NaLi4S3O (P3m1)

NaLi4S3O was modelled from NaCu4S4 (P-3m1) by replacing 25% of the S by O in an ordered pattern, then replacing Cu by Li.

How was it computed?
Quantum ESPRESSO relaxed the cell in PBE, with GBRV 1.5 ultrasoft PBE pseudopotentials, cutoffs of 50 Ry for the orbitals and 400 Ry for the density, and Gaussian smearing of 0.1 eV. A copy was also relaxed with the machine-learned potential SevenNet-0.

Computing times, on virtual CPUs of a shared server
Method | k-points | One run
PBE (Quantum ESPRESSO) | 10×10×3 | 1.9 min on 4 CPUs
SevenNet-0 | n/a | under 1 s on 1 CPU
One run is the wall time to compute the 9-atom cell from scratch, at fixed geometry with those k-points, plus any analysis of its bands, orbitals and charges, which differs between methods.

A machine-learned potential finds that this structure, once disturbed, distorts and gains at least 80 meV per atom. The density of states is a broadened average over interpolated bands, and can be 20% or more from the value at the Fermi level itself. The formation energy's elemental references include the S8 molecule.

Where are the atoms?
The crystal is trigonal (P3m1). Its primitive cell in extended XYZ format, in Å:
9
Lattice="3.9456 0 0 -1.9728 3.417 0 0 0 11.6195" pbc="T T T"
Na 0 0 5.848
O 0 0 10.654
S 0 0 0.674
S 1.973 1.139 7.714
S 0 2.278 3.951
Li 1.973 1.139 10.136
Li 0 2.278 1.632
Li 0 2.278 8.077
Li 1.973 1.139 3.602

What does the calculation predict?
Property | Method and value
Formation energy (eV/atom) | PBE gives −1.050, SevenNet-0 gives −1.087
Volume per atom (Å³) | PBE gives 17.41, SevenNet-0 gives 17.08
Density of states at E_F (states/eV per atom) | PBE gives 0.55

It has no band gap in PBE, and the states at the Fermi level are mainly S p.

What is known of its stability?
At 0 K, SevenNet-0 finds it unstable, with imaginary vibration at the zone centre (down to 83i cm⁻¹).